Relaxed structures from a DFT study of Sb on Nb's site in LiNbO3 (R3c)

They can include metastable forms and reference structures, such as a clean host or a free molecule. Learned potentials proposed many of the starting structures, and made any amorphous part.

A periodic cell (Li38Nb37O114Sb, charge -1, atomic moments summing to 0.9 μB), relaxed in r2SCAN:
190
Lattice="7.7065 10.3818 4.6279 12.8441 -1.4831 -4.6279 -5.1376 11.8649 -4.6279" pbc="T T T"
O 8.394 8.971 -7.659
O 6.145 10.492 -7.661
O 8.583 11.683 -7.658
Li 5.144 8.889 -6.919
Li 10.281 8.906 -6.913
Li 7.695 13.347 -6.915
Sb 7.708 10.384 -6.329
Nb 10.277 5.935 -6.237
Nb 2.569 10.383 -6.237
Nb 10.275 14.832 -6.238
O 12.155 3.032 -5.368
O 9.281 4.566 -5.366
O 6.808 5.753 -5.364
O 11.953 5.757 -5.365
O 4.442 7.47 -5.362
O 9.584 7.46 -5.354
O 1.576 9.017 -5.367
O 6.693 8.999 -5.37
O 11.863 9.009 -5.36
O -0.886 10.207 -5.367
O 4.236 10.221 -5.352
O 9.413 10.197 -5.367
O 1.88 11.927 -5.364
O 12.168 11.923 -5.365
O 7.012 11.953 -5.366
O 4.147 13.476 -5.367
O 9.3 13.47 -5.354
O 6.816 14.669 -5.357
O 11.955 14.656 -5.363
O 9.589 16.374 -5.367
O 11.849 17.913 -5.368
Li 10.275 2.972 -4.618
Li 2.573 7.419 -4.617
Li 7.691 7.433 -4.642
Li 12.842 7.418 -4.617
Li 10.273 11.846 -4.641
Li 0.002 11.865 -4.614
Li 5.157 11.875 -4.642
Li 7.707 16.312 -4.618
Li 12.841 16.314 -4.618
Nb 10.269 0.023 -3.928
Nb 7.707 4.455 -3.927
Nb 12.853 4.452 -3.93
Nb -0.001 8.892 -3.931
Nb 5.181 8.916 -3.948
Nb 10.242 8.93 -3.947
Nb -2.545 13.346 -3.927
Nb 2.572 13.348 -3.928
Nb 7.698 13.304 -3.948
Nb 12.841 13.345 -3.926
Nb 10.269 17.803 -3.931
Nb 15.397 17.782 -3.928
O 8.697 3.09 -3.052
O 11.172 4.281 -3.055
O 13.531 5.994 -3.053
O 0.995 7.532 -3.054
O 11.268 7.558 -3.058
O 3.481 8.71 -3.059
O 13.74 8.727 -3.05
O 0.691 10.43 -3.053
O 0.897 13.171 -3.051
O 8.371 14.878 -3.057
O 13.527 14.887 -3.052
O 11.257 16.435 -3.056
O 8.593 17.619 -3.055
O 8.6 -0.174 -3.047
O 5.826 1.543 -3.047
O 10.968 1.562 -3.042
O 3.561 3.085 -3.046
O 13.839 3.086 -3.047
O 6.028 4.274 -3.049
O 3.257 5.983 -3.049
O 8.392 5.993 -3.048
O 6.132 7.535 -3.043
O -1.679 8.719 -3.049
O 8.592 8.726 -3.036
O 5.832 10.443 -3.034
O 10.961 10.444 -3.043
O 16.101 10.442 -3.045
O -1.567 11.969 -3.036
O 3.563 11.986 -3.049
O 8.698 11.977 -3.035
O 13.837 11.983 -3.047
O 6.026 13.169 -3.042
O 11.165 13.17 -3.048
O 16.302 13.173 -3.048
O -1.877 14.89 -3.049
O 3.255 14.891 -3.047
O 0.992 16.433 -3.047
O 6.12 16.436 -3.049
O 16.4 16.433 -3.048
O 3.458 17.625 -3.048
O 13.717 17.619 -3.044
O 10.958 19.34 -3.046
Li 7.71 1.489 -2.304
Li 0.006 5.933 -2.309
Li 5.141 5.936 -2.308
Li 10.28 5.948 -2.318
Li 15.412 5.939 -2.31
Li 2.58 10.373 -2.317
Li 7.708 10.382 -2.3
Li 12.842 10.383 -2.308
Li 0.005 14.829 -2.303
Li 5.139 14.829 -2.307
Li 10.261 14.828 -2.318
Li 15.408 14.831 -2.303
Li 7.705 19.277 -2.309
Nb 0 2.972 -1.609
Nb 5.139 2.97 -1.615
Nb 10.286 2.971 -1.615
Nb 2.583 7.431 -1.627
Nb 7.702 7.415 -1.613
Nb 12.826 7.423 -1.627
Nb 17.976 7.416 -1.611
Nb -0.005 11.854 -1.616
Nb 5.139 11.872 -1.612
Nb 10.279 11.863 -1.612
Nb 15.411 11.866 -1.614
Nb 2.571 16.311 -1.616
Nb 7.711 16.296 -1.627
Nb 12.837 16.322 -1.614
Nb 5.141 20.765 -1.609
O 1.887 0.063 -0.735
O 4.143 1.604 -0.729
O 1.661 2.793 -0.716
O 6.817 2.791 -0.734
O 4.454 4.507 -0.736
O 9.59 4.517 -0.742
O 6.715 6.048 -0.735
O 1.58 6.062 -0.741
O 11.849 6.056 -0.737
O 4.251 7.238 -0.732
O 9.381 7.243 -0.734
O 14.511 7.239 -0.741
O 17.303 8.947 -0.719
O 1.886 8.96 -0.739
O 7.022 8.957 -0.728
O 12.158 8.965 -0.734
O 4.148 10.504 -0.737
O 9.285 10.502 -0.729
O 14.422 10.503 -0.734
O 19.553 10.501 -0.737
O 1.683 11.689 -0.736
O 6.813 11.69 -0.727
O 11.956 11.693 -0.732
O 17.091 11.686 -0.727
O 4.447 13.41 -0.734
O 9.59 13.404 -0.736
O 14.726 13.408 -0.736
O 6.708 14.947 -0.735
O 11.847 14.946 -0.739
O 1.578 14.952 -0.734
O 4.245 16.141 -0.734
O 9.383 16.136 -0.738
O 7.027 17.847 -0.741
O 1.887 17.858 -0.731
O 4.151 19.414 -0.72
O 1.678 20.583 -0.736
Li 7.71 4.45 0.006
Li 2.569 4.456 0.006
Li 5.138 8.902 0.009
Li 10.276 8.901 0.009
Li 15.41 8.897 0.007
Li 2.567 13.348 0.009
Li 7.707 13.349 0.009
Li 12.845 13.353 0.008
Li 5.142 17.799 0.007
Nb 5.14 5.935 0.702
Nb 10.273 5.932 0.697
Nb 2.566 10.39 0.693
Nb 7.707 10.383 0.705
Nb 12.843 10.384 0.702
Nb 5.137 14.831 0.702
Nb 10.279 14.831 0.695
O 3.462 5.758 1.578
O 5.828 7.472 1.578
O 10.957 7.476 1.578
O 3.565 9.025 1.58
O 8.699 9.02 1.583
O 13.834 9.02 1.578
O 6.03 10.205 1.583
O 11.167 10.211 1.578
O 8.392 11.923 1.583
O 6.125 13.466 1.578
O 8.599 14.647 1.578
O 5.824 16.37 1.578
Li 7.71 7.419 2.327
Li 5.138 11.863 2.327
Li 10.274 11.87 2.329
Li 7.703 10.382 4.604

A periodic cell (Li16Nb15O48Sb, charge +4), relaxed in HSE06:
80
Lattice="-5.1376 -8.8986 0 -10.2753 0 0 -5.1376 -2.9662 -9.2559" pbc="T T T"
Li -12.827 -7.419 -9.241
Li -7.731 -7.366 -9.195
O -9.694 -9.713 -8.866
Nb -17.626 -10.49 -8.772
Nb -15.433 -5.992 -8.557
Nb -12.877 -10.401 -8.477
Nb -10.313 -5.947 -8.545
O -17.467 -9 -7.695
O -12.227 -8.864 -7.68
O -9.279 -7.219 -7.664
O -11.929 -6.16 -7.663
O -6.768 -6.214 -7.681
O -9.657 -4.397 -7.698
O -14.818 -4.328 -7.656
O -14.464 -10.616 -7.628
O -14.42 -7.24 -7.643
O -11.859 -2.87 -7.612
O -6.636 -2.799 -7.568
Li -7.787 -4.592 -7.062
Li -12.907 -4.488 -6.978
Li -15.438 -8.894 -6.897
Li -10.381 -8.751 -6.885
Nb -7.762 -7.479 -6.23
Nb -12.863 -7.433 -6.231
Sb -5.242 -3.161 -6.182
Nb -10.313 -3.018 -6.24
O -16.025 -10.419 -5.35
O -10.896 -10.394 -5.402
O -8.754 -8.793 -5.378
O -16.377 -7.733 -5.403
O -11.234 -7.683 -5.358
O -13.77 -3.193 -5.408
O -13.869 -8.731 -5.348
O -8.38 -5.966 -5.342
O -13.482 -5.908 -5.331
O -6.177 -4.52 -5.275
O -11.253 -4.348 -5.301
O -8.618 -3.223 -5.35
Li -15.393 -6.12 -4.928
Li -12.84 -10.336 -4.693
Li -10.26 -6.072 -4.714
Li -12.878 -1.526 -4.721
Nb -12.758 -4.467 -3.978
Nb -7.772 -4.39 -4.028
Nb -10.29 -8.971 -3.945
Nb -15.427 -8.924 -3.922
O -11.937 -9.199 -3.082
O -6.777 -9.141 -3.057
O -9.718 -7.393 -3.063
O -14.828 -7.347 -3.073
O -12.221 -2.945 -3.059
O -6.851 -5.866 -2.968
O -9.387 -4.68 -3.034
O -4.248 -4.615 -3.025
O -7.092 -3.009 -3.032
O -9.275 -1.311 -3.02
O -4.128 -1.291 -2.988
O -11.927 -5.758 -2.948
Li -12.874 -7.496 -2.71
Li -7.864 -7.582 -2.494
Li -10.28 -2.917 -2.338
Li -5.128 -2.842 -2.282
Nb -5.297 -5.72 -1.976
Nb -10.132 -5.868 -1.69
Nb -7.717 -1.513 -1.609
Nb -2.531 -1.533 -1.633
O -5.79 -4.423 -0.756
O -11.175 -1.807 -0.757
O -6.072 -1.715 -0.751
O -13.467 -8.867 -0.676
O -8.109 -8.805 -0.719
O -11.124 -7.352 -0.709
O -8.569 -6.206 -0.731
O -10.88 -4.504 -0.664
O -8.707 -2.8 -0.706
O -3.581 -2.757 -0.721
O -13.927 -6.175 -0.564
O -5.622 -7.249 -0.426
Li -4.913 -0.179 -0.156
Li -10.237 -0.243 -0.14

A periodic cell (Li16Nb15O48Sb, charge +3, net moment 1 μB), relaxed in HSE06:
80
Lattice="-5.1376 -8.8986 0 -10.2753 0 0 -5.1376 -2.9662 -9.2559" pbc="T T T"
O -10.611 -10.21 -9.231
Nb -17.701 -10.368 -8.832
Nb -15.466 -6.015 -8.572
Nb -12.952 -10.423 -8.453
Nb -10.325 -5.958 -8.549
O -9.736 -10.372 -8.285
O -17.436 -8.904 -7.729
O -12.282 -8.888 -7.666
O -9.305 -7.242 -7.661
O -11.951 -6.17 -7.677
O -6.798 -6.187 -7.69
O -9.698 -4.393 -7.713
O -14.865 -4.315 -7.714
O -11.922 -2.767 -7.695
O -14.562 -10.582 -7.639
O -14.451 -7.24 -7.64
O -6.82 -2.852 -7.503
Li -12.907 -4.396 -7.068
Li -7.83 -4.564 -6.958
Li -15.487 -8.879 -6.893
Li -10.411 -8.781 -6.844
Sb -5.272 -3.113 -6.261
Nb -7.767 -7.47 -6.245
Nb -12.894 -7.417 -6.224
Nb -10.281 -2.988 -6.234
O -13.794 -3.171 -5.487
O -10.924 -10.374 -5.412
O -8.76 -8.791 -5.404
O -16.39 -7.704 -5.389
O -11.25 -7.66 -5.369
O -11.307 -4.347 -5.396
O -16.067 -10.39 -5.343
O -13.887 -8.73 -5.341
O -8.365 -5.956 -5.331
O -13.538 -5.918 -5.322
O -6.184 -4.474 -5.308
O -8.694 -3.238 -5.345
Li -18.042 -10.421 -4.759
Li -15.438 -6.07 -4.813
Li -10.272 -6.015 -4.712
Li -7.716 -1.504 -4.685
Nb -12.742 -4.432 -4.054
Nb -10.298 -8.953 -3.958
Nb -15.444 -8.94 -3.929
Nb -7.634 -4.527 -3.918
O -11.931 -9.171 -3.093
O -6.79 -9.121 -3.051
O -9.681 -7.392 -3.081
O -11.857 -5.716 -3.062
O -4.229 -4.539 -3.08
O -7.084 -2.981 -3.059
O -12.233 -2.919 -3.098
O -14.859 -7.375 -3.001
O -9.35 -4.688 -3.031
O -9.295 -1.326 -3.033
O -4.141 -1.289 -3.009
O -6.733 -5.818 -2.923
Li -12.843 -7.454 -2.554
Li -7.795 -7.506 -2.49
Li -10.288 -2.945 -2.37
Li -5.153 -2.843 -2.346
Nb -4.892 -5.718 -1.831
Nb -10.128 -5.88 -1.714
Nb -7.709 -1.534 -1.645
Nb -2.556 -1.522 -1.644
O -13.611 -6.09 -0.909
O -13.439 -8.862 -0.775
O -11.137 -7.332 -0.765
O -11.192 -1.808 -0.788
O -6.069 -1.76 -0.772
O -8.13 -8.802 -0.712
O -8.56 -6.215 -0.746
O -10.864 -4.484 -0.695
O -5.744 -4.505 -0.701
O -8.71 -2.782 -0.7
O -3.58 -2.764 -0.733
Li -10.086 -0.391 -0.196
Li -5.04 -0.155 -0.127
Li -7.664 -4.482 -0.021
Li -2.574 -4.432 -0.015

A periodic cell (Li16Nb15O48Sb, charge +2), relaxed in HSE06:
80
Lattice="-5.1376 -8.8986 0 -10.2753 0 0 -5.1376 -2.9662 -9.2559" pbc="T T T"
Nb -17.817 -10.372 -8.764
Nb -15.453 -6.001 -8.579
Nb -10.317 -5.937 -8.551
Nb -12.883 -10.421 -8.487
O -9.712 -10.375 -8.2
O -14.507 -10.603 -7.662
O -17.425 -8.898 -7.701
O -12.284 -8.87 -7.668
O -14.443 -7.24 -7.652
O -9.289 -7.215 -7.668
O -11.944 -6.154 -7.674
O -6.788 -6.179 -7.694
O -9.693 -4.385 -7.699
O -14.848 -4.337 -7.713
O -11.94 -2.762 -7.675
O -6.841 -2.883 -7.493
Li -10.353 -8.839 -6.996
Li -12.895 -4.412 -7.033
Li -15.46 -8.902 -6.921
Li -7.817 -4.561 -6.942
Sb -5.253 -3.069 -6.329
Nb -7.746 -7.464 -6.245
Nb -12.876 -7.425 -6.229
Nb -10.274 -2.985 -6.231
O -13.809 -3.166 -5.481
O -16.059 -10.371 -5.366
O -10.926 -10.366 -5.423
O -8.736 -8.783 -5.396
O -16.373 -7.677 -5.378
O -11.236 -7.649 -5.38
O -11.312 -4.32 -5.382
O -13.875 -8.733 -5.346
O -13.533 -5.914 -5.338
O -8.355 -5.945 -5.337
O -6.164 -4.415 -5.315
O -8.698 -3.233 -5.322
Li -15.428 -6.021 -4.78
Li -10.273 -5.99 -4.697
Li -12.885 -1.529 -4.739
Li -7.713 -1.517 -4.7
Nb -10.307 -8.971 -3.982
Nb -12.797 -4.448 -4.028
Nb -15.428 -8.934 -3.928
Nb -7.621 -4.529 -3.923
O -11.936 -9.177 -3.108
O -6.794 -9.131 -3.072
O -9.701 -7.41 -3.073
O -11.866 -5.719 -3.063
O -12.248 -2.927 -3.101
O -14.841 -7.404 -2.989
O -9.336 -4.712 -3.032
O -4.234 -4.631 -3.04
O -7.074 -2.986 -3.048
O -9.298 -1.342 -3.045
O -4.146 -1.302 -3.027
O -6.738 -5.836 -2.923
Li -12.831 -7.465 -2.491
Li -7.817 -7.513 -2.498
Li -10.284 -2.972 -2.385
Li -5.137 -2.899 -2.346
Nb -10.167 -5.907 -1.7
Nb -4.948 -5.798 -1.722
Nb -7.703 -1.534 -1.65
Nb -2.554 -1.519 -1.647
O -13.629 -6.06 -0.867
O -13.427 -8.866 -0.807
O -8.575 -6.223 -0.751
O -11.189 -1.79 -0.794
O -6.062 -1.738 -0.765
O -8.156 -8.804 -0.739
O -11.224 -7.291 -0.742
O -10.864 -4.469 -0.711
O -5.762 -4.473 -0.702
O -8.702 -2.791 -0.705
O -3.58 -2.763 -0.736
Li -10.112 -0.27 -0.219
O -5.521 -7.345 -0.065
Li -5.058 -0.086 -0.116
Li -7.682 -4.477 -0.025
Li -2.569 -4.415 -0.017

A periodic cell (Li16Nb15O48Sb), relaxed in HSE06:
80
Lattice="-5.1376 -8.8986 0 -10.2753 0 0 -5.1376 -2.9662 -9.2559" pbc="T T T"
Nb -17.958 -10.38 -8.553
Nb -12.854 -10.357 -8.556
Nb -15.424 -5.952 -8.555
Nb -10.273 -5.931 -8.536
O -14.472 -10.601 -7.671
O -17.351 -8.863 -7.669
O -12.216 -8.861 -7.673
O -14.416 -7.236 -7.665
O -9.276 -7.243 -7.658
O -6.771 -6.153 -7.679
O -11.912 -6.15 -7.662
O -9.64 -4.412 -7.658
O -11.839 -2.785 -7.674
O -9.351 -10.606 -7.632
O -14.786 -4.393 -7.635
O -6.687 -2.794 -7.636
Li -15.413 -8.902 -6.946
Li -10.287 -8.898 -6.927
Li -12.828 -4.451 -6.93
Li -7.695 -4.47 -6.937
Sb -5.137 -2.965 -6.328
Nb -12.843 -7.408 -6.218
Nb -7.716 -7.418 -6.217
Nb -10.271 -2.97 -6.217
O -16.045 -10.341 -5.357
O -10.92 -10.312 -5.354
O -13.85 -8.726 -5.356
O -8.342 -5.896 -5.357
O -11.274 -4.277 -5.356
O -6.162 -4.302 -5.357
O -13.746 -3.182 -5.351
O -8.699 -8.728 -5.341
O -16.35 -7.629 -5.349
O -11.217 -7.624 -5.346
O -13.486 -5.901 -5.344
O -8.647 -3.165 -5.332
Li -12.828 -10.376 -4.664
Li -5.153 -5.917 -4.66
Li -12.853 -1.498 -4.659
Li -10.274 -5.931 -4.632
Nb -15.413 -8.897 -3.914
Nb -10.288 -8.941 -3.931
Nb -12.876 -4.413 -3.933
Nb -7.661 -4.435 -3.931
O -11.92 -9.116 -3.032
O -6.772 -9.118 -3.035
O -14.78 -7.381 -3.031
O -9.658 -7.393 -3.037
O -6.699 -5.764 -3.032
O -11.846 -5.732 -3.036
O -9.319 -4.677 -3.043
O -4.206 -4.666 -3.021
O -12.209 -2.921 -3.032
O -7.069 -2.928 -3.014
O -9.276 -1.308 -3.03
O -4.14 -1.313 -3.018
Li -12.842 -7.401 -2.343
Li -7.717 -7.421 -2.346
Li -10.264 -2.976 -2.347
Li -5.135 -2.968 -2.317
Nb -10.277 -5.933 -1.646
Nb -5.149 -5.931 -1.599
Nb -7.705 -1.474 -1.599
Nb -2.567 -1.486 -1.599
O -13.481 -8.852 -0.718
O -8.331 -8.868 -0.709
O -11.29 -7.227 -0.724
O -6.147 -7.25 -0.724
O -13.796 -6.153 -0.703
O -8.651 -6.164 -0.718
O -10.887 -4.407 -0.723
O -5.776 -4.411 -0.719
O -8.709 -2.777 -0.708
O -3.572 -2.796 -0.72
O -11.208 -1.697 -0.715
O -6.075 -1.692 -0.711
Li -15.412 -8.896 -0.064
Li -10.269 -8.893 -0.019
Li -12.845 -4.456 -0.023
Li -7.71 -4.44 -0.022

A periodic cell (Li16Nb15O48Sb, charge -1, net moment 1 μB), relaxed in HSE06:
80
Lattice="-5.1376 -8.8986 0 -10.2753 0 0 -5.1376 -2.9662 -9.2559" pbc="T T T"
Nb -17.95 -10.369 -8.555
Nb -12.873 -10.352 -8.557
Nb -15.419 -5.97 -8.56
Nb -10.274 -5.93 -8.533
O -14.493 -10.588 -7.667
O -9.336 -10.536 -7.699
O -17.331 -8.853 -7.668
O -12.21 -8.848 -7.659
O -14.413 -7.257 -7.668
O -9.28 -7.247 -7.656
O -6.776 -6.157 -7.669
O -11.912 -6.142 -7.662
O -14.741 -4.438 -7.7
O -9.633 -4.414 -7.659
O -11.832 -2.793 -7.659
O -6.746 -2.818 -7.717
Li -15.411 -8.9 -6.927
Li -10.299 -8.897 -6.928
Li -7.698 -4.468 -6.936
Li -12.833 -4.439 -6.926
Sb -5.14 -2.969 -6.303
Nb -12.839 -7.409 -6.217
Nb -7.714 -7.416 -6.219
Nb -10.275 -2.972 -6.22
O -8.366 -5.916 -5.351
O -16.04 -10.343 -5.343
O -10.961 -10.241 -5.329
O -13.849 -8.721 -5.344
O -8.695 -8.737 -5.345
O -16.35 -7.634 -5.338
O -11.217 -7.588 -5.343
O -13.495 -5.897 -5.348
O -6.194 -4.37 -5.331
O -11.244 -4.293 -5.348
O -13.673 -3.185 -5.332
O -8.638 -3.164 -5.343
Li -12.836 -10.363 -4.652
Li -10.273 -5.937 -4.606
Li -5.156 -5.928 -4.649
Li -12.835 -1.504 -4.644
Nb -10.292 -8.956 -3.933
Nb -15.413 -8.895 -3.91
Nb -12.884 -4.408 -3.934
Nb -7.653 -4.432 -3.934
O -9.662 -7.376 -3.057
O -9.326 -4.673 -3.055
O -11.917 -9.105 -3.007
O -6.772 -9.113 -3.031
O -14.776 -7.38 -3.029
O -6.709 -5.765 -3.01
O -11.843 -5.741 -3.047
O -4.221 -4.656 -3.03
O -12.205 -2.923 -3.018
O -7.056 -2.92 -3.025
O -9.276 -1.309 -3.028
O -4.139 -1.329 -3.024
Li -12.83 -7.394 -2.335
Li -7.731 -7.416 -2.337
Li -10.267 -2.992 -2.339
Li -5.136 -2.969 -2.298
Nb -10.278 -5.939 -1.674
Nb -5.146 -5.93 -1.595
Nb -7.704 -1.473 -1.594
Nb -2.57 -1.487 -1.591
O -13.483 -8.862 -0.717
O -8.356 -8.869 -0.734
O -11.295 -7.231 -0.744
O -6.139 -7.245 -0.728
O -8.647 -6.172 -0.738
O -13.782 -6.132 -0.727
O -10.889 -4.401 -0.746
O -5.777 -4.407 -0.713
O -8.694 -2.797 -0.727
O -3.573 -2.802 -0.715
O -11.21 -1.693 -0.722
O -6.07 -1.695 -0.707
Li -10.277 -8.889 -0.013
Li -5.152 -8.9 -0.034
Li -12.83 -4.452 -0.018
Li -7.707 -4.448 -0.007

A periodic cell (Li16Nb15O48Sb, charge -2), relaxed in HSE06:
80
Lattice="-5.1376 -8.8986 0 -10.2753 0 0 -5.1376 -2.9662 -9.2559" pbc="T T T"
Li -5.155 -2.959 -9.229
Nb -17.948 -10.343 -8.568
Nb -12.896 -10.347 -8.57
Nb -15.41 -5.975 -8.571
Nb -10.277 -5.923 -8.534
O -9.326 -10.435 -7.793
O -14.671 -4.488 -7.794
O -6.834 -2.839 -7.811
O -14.519 -10.564 -7.676
O -17.311 -8.831 -7.678
O -12.217 -8.839 -7.666
O -14.418 -7.278 -7.675
O -9.288 -7.244 -7.661
O -6.783 -6.151 -7.67
O -11.919 -6.126 -7.665
O -9.629 -4.406 -7.663
O -11.833 -2.785 -7.662
Li -15.416 -8.893 -6.944
Li -10.316 -8.903 -6.935
Li -7.681 -4.465 -6.943
Li -12.84 -4.412 -6.94
Nb -12.839 -7.394 -6.219
Nb -7.727 -7.407 -6.221
Nb -10.275 -2.973 -6.219
Sb -5.142 -2.959 -6.235
O -8.692 -8.748 -5.354
O -13.516 -5.886 -5.356
O -8.628 -3.142 -5.354
O -16.038 -10.338 -5.338
O -11.031 -10.114 -5.303
O -13.854 -8.709 -5.338
O -16.359 -7.631 -5.333
O -11.226 -7.529 -5.338
O -8.414 -5.94 -5.342
O -6.268 -4.482 -5.306
O -11.197 -4.307 -5.342
O -13.537 -3.177 -5.303
Li -17.955 -10.374 -4.634
Li -12.862 -10.342 -4.639
Li -10.273 -5.926 -4.593
Li -5.158 -5.949 -4.635
Nb -10.314 -8.951 -3.931
Nb -15.415 -8.889 -3.918
Nb -12.879 -4.377 -3.93
Nb -7.64 -4.436 -3.934
O -9.65 -7.352 -3.077
O -11.836 -5.756 -3.066
O -9.348 -4.664 -3.07
O -11.919 -9.075 -2.963
O -6.778 -9.11 -3.041
O -14.782 -7.366 -3.04
O -6.727 -5.768 -2.967
O -4.234 -4.634 -3.046
O -12.184 -2.927 -2.97
O -7.039 -2.905 -3.044
O -9.274 -1.302 -3.037
O -4.145 -1.339 -3.042
Li -12.823 -7.368 -2.333
Li -7.755 -7.4 -2.333
Li -10.254 -3.003 -2.336
Li -5.138 -2.959 -2.294
Nb -10.285 -5.926 -1.707
Nb -5.145 -5.926 -1.594
Nb -7.714 -1.47 -1.595
Nb -2.57 -1.473 -1.591
O -8.393 -8.842 -0.781
O -11.286 -7.231 -0.766
O -8.646 -6.155 -0.766
O -13.75 -6.106 -0.776
O -10.902 -4.397 -0.77
O -8.697 -2.828 -0.775
O -13.489 -8.864 -0.717
O -6.13 -7.236 -0.727
O -5.772 -4.399 -0.71
O -3.579 -2.787 -0.711
O -11.221 -1.675 -0.719
O -6.076 -1.693 -0.705
Li -10.299 -8.869 -0.025
Li -7.716 -4.466 -0.025
Li -12.818 -4.438 -0.026

A periodic cell (Li16Nb15O48Sb, charge +1, net moment 1 μB), relaxed in HSE06:
80
Lattice="-5.1376 -8.8986 0 -10.2753 0 0 -5.1376 -2.9662 -9.2559" pbc="T T T"
Nb -17.96 -10.378 -8.554
Nb -12.848 -10.373 -8.553
Nb -15.428 -5.992 -8.577
Nb -10.271 -5.904 -8.551
O -14.464 -10.605 -7.664
O -17.364 -8.867 -7.657
O -12.184 -8.896 -7.651
O -14.403 -7.255 -7.673
O -9.241 -7.214 -7.679
O -11.892 -6.181 -7.654
O -6.745 -6.146 -7.653
O -14.709 -4.425 -7.688
O -9.645 -4.401 -7.657
O -11.846 -2.782 -7.674
O -6.666 -2.828 -7.65
O -9.376 -10.591 -7.597
Li -10.227 -8.788 -7.095
Li -15.422 -8.913 -6.936
Li -12.77 -4.476 -6.942
Li -7.723 -4.47 -6.928
Sb -5.095 -3.072 -6.423
Nb -12.854 -7.433 -6.224
Nb -7.725 -7.414 -6.213
Nb -10.276 -2.958 -6.214
O -16.057 -10.339 -5.353
O -13.869 -8.732 -5.359
O -8.751 -8.732 -5.358
O -11.285 -4.277 -5.364
O -6.143 -4.306 -5.371
O -13.761 -3.189 -5.358
O -11.032 -10.427 -5.279
O -11.207 -7.716 -5.347
O -16.364 -7.631 -5.342
O -13.462 -5.927 -5.34
O -8.345 -5.894 -5.345
O -8.658 -3.173 -5.326
Li -10.284 -5.887 -4.652
Li -2.603 -1.502 -4.683
Li -5.146 -5.92 -4.648
Li -7.829 -1.474 -4.597
Nb -15.432 -8.88 -3.91
Nb -10.245 -8.83 -3.865
Nb -12.864 -4.418 -3.929
Nb -7.667 -4.423 -3.928
O -11.892 -9.087 -3.02
O -6.783 -9.109 -3.029
O -14.786 -7.376 -3.029
O -9.594 -7.352 -2.989
O -11.819 -5.736 -3.042
O -6.699 -5.747 -3.032
O -9.308 -4.657 -3.019
O -4.193 -4.676 -3.02
O -12.213 -2.917 -3.039
O -7.057 -2.9 -3.038
O -9.273 -1.29 -3.033
O -4.154 -1.308 -3.049
Li -10.263 -2.947 -2.374
Li -12.85 -7.388 -2.345
Li -7.665 -7.398 -2.304
Li -5.126 -2.962 -2.329
Nb -10.274 -5.903 -1.611
Nb -5.146 -5.916 -1.602
Nb -7.705 -1.469 -1.602
Nb -2.567 -1.482 -1.607
O -8.333 -8.859 -0.713
O -13.48 -8.845 -0.717
O -11.288 -7.209 -0.71
O -6.158 -7.241 -0.734
O -13.806 -6.152 -0.685
O -8.656 -6.142 -0.68
O -10.922 -4.391 -0.715
O -5.775 -4.403 -0.721
O -8.708 -2.782 -0.726
O -3.581 -2.788 -0.736
O -11.215 -1.701 -0.717
O -6.078 -1.684 -0.703
Li -15.426 -8.895 -0.158
Li -10.266 -8.884 -0.015
Li -7.688 -4.431 -0.024
Li -2.608 -4.447 -0.016

A periodic cell (Li16Nb15O48Sb, charge +4), relaxed in DD-RSH-CAM:
80
Lattice="-5.1376 -8.8986 0 -10.2753 0 0 -5.1376 -2.9662 -9.2559" pbc="T T T"
Li -12.819 -7.416 -9.243
Li -7.733 -7.358 -9.186
O -9.712 -9.729 -8.881
Nb -17.619 -10.485 -8.775
Nb -15.435 -5.993 -8.561
Nb -10.309 -5.948 -8.55
Nb -12.88 -10.408 -8.471
O -17.481 -9.001 -7.703
O -12.249 -8.87 -7.68
O -9.267 -7.205 -7.67
O -11.91 -6.181 -7.666
O -6.757 -6.227 -7.684
O -9.678 -4.408 -7.692
O -14.452 -10.639 -7.621
O -14.41 -7.208 -7.641
O -14.848 -4.331 -7.65
O -11.848 -2.848 -7.61
O -6.636 -2.777 -7.552
Li -7.803 -4.606 -7.064
Li -12.919 -4.482 -6.984
Li -15.429 -8.883 -6.88
Li -10.393 -8.734 -6.891
Nb -7.763 -7.48 -6.233
Nb -12.864 -7.429 -6.234
Sb -5.254 -3.168 -6.176
Nb -10.319 -3.018 -6.24
O -10.88 -10.403 -5.384
O -8.765 -8.774 -5.377
O -13.877 -8.71 -5.352
O -16.389 -7.744 -5.406
O -11.244 -7.698 -5.364
O -13.782 -3.217 -5.408
O -16.003 -10.421 -5.348
O -8.362 -5.979 -5.339
O -13.464 -5.918 -5.326
O -6.189 -4.512 -5.26
O -11.269 -4.326 -5.299
O -8.638 -3.254 -5.342
Li -15.395 -6.123 -4.949
Li -12.842 -10.324 -4.69
Li -10.257 -6.082 -4.724
Li -12.891 -1.531 -4.732
Nb -12.757 -4.467 -3.977
Nb -7.767 -4.39 -4.025
Nb -10.292 -8.974 -3.945
Nb -15.427 -8.918 -3.923
O -11.925 -9.205 -3.082
O -6.764 -9.151 -3.054
O -14.843 -7.35 -3.076
O -9.729 -7.4 -3.059
O -12.244 -2.946 -3.059
O -6.834 -5.846 -2.956
O -11.913 -5.742 -2.957
O -9.372 -4.703 -3.029
O -4.231 -4.639 -3.01
O -7.121 -3.009 -3.033
O -9.271 -1.281 -3.013
O -4.123 -1.269 -2.984
Li -12.87 -7.491 -2.757
Li -7.865 -7.587 -2.51
Li -10.279 -2.905 -2.34
Li -5.12 -2.83 -2.28
Nb -5.286 -5.726 -1.972
Nb -10.121 -5.87 -1.689
Nb -7.713 -1.506 -1.609
Nb -2.53 -1.525 -1.631
O -5.765 -4.43 -0.76
O -11.186 -1.813 -0.757
O -6.082 -1.734 -0.755
O -13.443 -8.871 -0.665
O -8.1 -8.811 -0.712
O -11.127 -7.331 -0.699
O -8.58 -6.222 -0.732
O -10.845 -4.5 -0.668
O -8.713 -2.771 -0.705
O -3.585 -2.731 -0.722
O -13.936 -6.204 -0.55
O -5.622 -7.245 -0.422
Li -10.228 -0.244 -0.158
Li -4.912 -0.195 -0.162
